Relaxed structures: Sn3Ge3Si4

Biaxial strain was applied to Sn3Ge3Si4 in the (001) plane. Positive strain is tensile. Indices refer to the conventional cell of the ordered crystal (Imm2). The atoms and the rest of the lattice relaxed, so that the only stress is the imposed one.

Sn3Ge3Si4 (Imm2), relaxed in PBE (VASP):
{"group": "Imm2", "cell": {"a": 4.142, "b": 4.172, "c": 29.757}, "sites": [["Ge", "2a", 0, 0, 0.4969], ["Ge", "2a", 0, 0, 0.6918], ["Ge", "2b", 0, 0.5, 0.3634], ["Si", "2a", 0, 0, 0.9086], ["Si", "2b", 0, 0.5, 0.1467], ["Si", "2b", 0, 0.5, 0.5417], ["Si", "2b", 0, 0.5, 0.9512], ["Sn", "2a", 0, 0, 0.0944], ["Sn", "2a", 0, 0, 0.3091], ["Sn", "2b", 0, 0.5, 0.7462]]}

Sn3Ge3Si4 (Imm2), relaxed in PBEsol (SIESTA):
{"group": "Imm2", "cell": {"a": 4.119, "b": 4.153, "c": 29.527}, "sites": [["Ge", "2a", 0, 0, 0.4968], ["Ge", "2a", 0, 0, 0.692], ["Ge", "2b", 0, 0.5, 0.3633], ["Si", "2a", 0, 0, 0.9086], ["Si", "2b", 0, 0.5, 0.1467], ["Si", "2b", 0, 0.5, 0.5417], ["Si", "2b", 0, 0.5, 0.9511], ["Sn", "2a", 0, 0, 0.0944], ["Sn", "2a", 0, 0, 0.3091], ["Sn", "2b", 0, 0.5, 0.7463]]}

Sn3Ge3Si4 (Imm2), -1.5% biaxial strain in the (001) plane, relaxed in PBE (VASP):
{"group": "Imm2", "cell": {"a": 4.08, "b": 4.109, "c": 30.142}, "sites": [["Ge", "2a", 0, 0, 0.4969], ["Ge", "2a", 0, 0, 0.6917], ["Ge", "2b", 0, 0.5, 0.3635], ["Si", "2a", 0, 0, 0.9087], ["Si", "2b", 0, 0.5, 0.1467], ["Si", "2b", 0, 0.5, 0.5417], ["Si", "2b", 0, 0.5, 0.9513], ["Sn", "2a", 0, 0, 0.0944], ["Sn", "2a", 0, 0, 0.3092], ["Sn", "2b", 0, 0.5, 0.7461]]}

Sn3Ge3Si4 (Imm2), -1.5% biaxial strain in the (001) plane, relaxed in PBEsol (SIESTA):
{"group": "Imm2", "cell": {"a": 4.058, "b": 4.09, "c": 29.928}, "sites": [["Ge", "2a", 0, 0, 0.3633], ["Ge", "2b", 0, 0.5, 0.4969], ["Ge", "2b", 0, 0.5, 0.6919], ["Si", "2a", 0, 0, 0.1468], ["Si", "2a", 0, 0, 0.5417], ["Si", "2a", 0, 0, 0.9511], ["Si", "2b", 0, 0.5, 0.9086], ["Sn", "2a", 0, 0, 0.7462], ["Sn", "2b", 0, 0.5, 0.0944], ["Sn", "2b", 0, 0.5, 0.3091]]}

Sn3Ge3Si4 (Imm2), -0.75% biaxial strain in the (001) plane, relaxed in PBE (VASP):
{"group": "Imm2", "cell": {"a": 4.111, "b": 4.14, "c": 29.947}, "sites": [["Ge", "2a", 0, 0, 0.4969], ["Ge", "2a", 0, 0, 0.6917], ["Ge", "2b", 0, 0.5, 0.3634], ["Si", "2a", 0, 0, 0.9087], ["Si", "2b", 0, 0.5, 0.1467], ["Si", "2b", 0, 0.5, 0.5417], ["Si", "2b", 0, 0.5, 0.9512], ["Sn", "2a", 0, 0, 0.0944], ["Sn", "2a", 0, 0, 0.3091], ["Sn", "2b", 0, 0.5, 0.7462]]}

Sn3Ge3Si4 (Imm2), -0.75% biaxial strain in the (001) plane, relaxed in PBEsol (SIESTA):
{"group": "Imm2", "cell": {"a": 4.088, "b": 4.121, "c": 29.726}, "sites": [["Ge", "2a", 0, 0, 0.4969], ["Ge", "2a", 0, 0, 0.6919], ["Ge", "2b", 0, 0.5, 0.3633], ["Si", "2a", 0, 0, 0.9086], ["Si", "2b", 0, 0.5, 0.1467], ["Si", "2b", 0, 0.5, 0.5417], ["Si", "2b", 0, 0.5, 0.9511], ["Sn", "2a", 0, 0, 0.0944], ["Sn", "2a", 0, 0, 0.3091], ["Sn", "2b", 0, 0.5, 0.7463]]}

Sn3Ge3Si4 (Imm2), +0.75% biaxial strain in the (001) plane, relaxed in PBE (VASP):
{"group": "Imm2", "cell": {"a": 4.173, "b": 4.203, "c": 29.572}, "sites": [["Ge", "2a", 0, 0, 0.3633], ["Ge", "2b", 0, 0.5, 0.4968], ["Ge", "2b", 0, 0.5, 0.6919], ["Si", "2a", 0, 0, 0.1467], ["Si", "2a", 0, 0, 0.5417], ["Si", "2a", 0, 0, 0.9512], ["Si", "2b", 0, 0.5, 0.9086], ["Sn", "2a", 0, 0, 0.7463], ["Sn", "2b", 0, 0.5, 0.0944], ["Sn", "2b", 0, 0.5, 0.3091]]}

Sn3Ge3Si4 (Imm2), +0.75% biaxial strain in the (001) plane, relaxed in PBEsol (SIESTA):
{"group": "Imm2", "cell": {"a": 4.15, "b": 4.183, "c": 29.329}, "sites": [["Ge", "2a", 0, 0, 0.4967], ["Ge", "2a", 0, 0, 0.692], ["Ge", "2b", 0, 0.5, 0.3633], ["Si", "2a", 0, 0, 0.9087], ["Si", "2b", 0, 0.5, 0.1467], ["Si", "2b", 0, 0.5, 0.5416], ["Si", "2b", 0, 0.5, 0.951], ["Sn", "2a", 0, 0, 0.0944], ["Sn", "2a", 0, 0, 0.3091], ["Sn", "2b", 0, 0.5, 0.7464]]}

Sn3Ge3Si4 (Imm2), +1.5% biaxial strain in the (001) plane, relaxed in PBE (VASP):
{"group": "Imm2", "cell": {"a": 4.204, "b": 4.234, "c": 29.389}, "sites": [["Ge", "2a", 0, 0, 0.3633], ["Ge", "2b", 0, 0.5, 0.4968], ["Ge", "2b", 0, 0.5, 0.6919], ["Si", "2a", 0, 0, 0.1466], ["Si", "2a", 0, 0, 0.5417], ["Si", "2a", 0, 0, 0.9511], ["Si", "2b", 0, 0.5, 0.9087], ["Sn", "2a", 0, 0, 0.7463], ["Sn", "2b", 0, 0.5, 0.0944], ["Sn", "2b", 0, 0.5, 0.3091]]}

Sn3Ge3Si4 (Imm2), +1.5% biaxial strain in the (001) plane, relaxed in PBEsol (SIESTA):
{"group": "Imm2", "cell": {"a": 4.181, "b": 4.215, "c": 29.131}, "sites": [["Ge", "2a", 0, 0, 0.4967], ["Ge", "2a", 0, 0, 0.6921], ["Ge", "2b", 0, 0.5, 0.3634], ["Si", "2a", 0, 0, 0.9087], ["Si", "2b", 0, 0.5, 0.1467], ["Si", "2b", 0, 0.5, 0.5416], ["Si", "2b", 0, 0.5, 0.951], ["Sn", "2a", 0, 0, 0.0943], ["Sn", "2a", 0, 0, 0.3092], ["Sn", "2b", 0, 0.5, 0.7464]]}

Sn3Ge3Si4 (Imm2), +1.5% biaxial strain in the (001) plane, other dimensions held, relaxed in PBE (VASP):
{"group": "Imm2", "cell": {"a": 4.204, "b": 4.234, "c": 29.757}, "sites": [["Ge", "2a", 0, 0, 0.4969], ["Ge", "2a", 0, 0, 0.6919], ["Ge", "2b", 0, 0.5, 0.3633], ["Si", "2a", 0, 0, 0.9086], ["Si", "2b", 0, 0.5, 0.1466], ["Si", "2b", 0, 0.5, 0.5418], ["Si", "2b", 0, 0.5, 0.9512], ["Sn", "2a", 0, 0, 0.0944], ["Sn", "2a", 0, 0, 0.3091], ["Sn", "2b", 0, 0.5, 0.7462]]}

Sn3Ge3Si4 (Imm2), +1.5% biaxial strain in the (001) plane, other dimensions held, relaxed in PBEsol (SIESTA):
{"group": "Imm2", "cell": {"a": 4.181, "b": 4.215, "c": 29.529}, "sites": [["Ge", "2a", 0, 0, 0.3632], ["Ge", "2b", 0, 0.5, 0.4968], ["Ge", "2b", 0, 0.5, 0.6921], ["Si", "2a", 0, 0, 0.1467], ["Si", "2a", 0, 0, 0.5418], ["Si", "2a", 0, 0, 0.9511], ["Si", "2b", 0, 0.5, 0.9086], ["Sn", "2a", 0, 0, 0.7464], ["Sn", "2b", 0, 0.5, 0.0944], ["Sn", "2b", 0, 0.5, 0.3091]]}
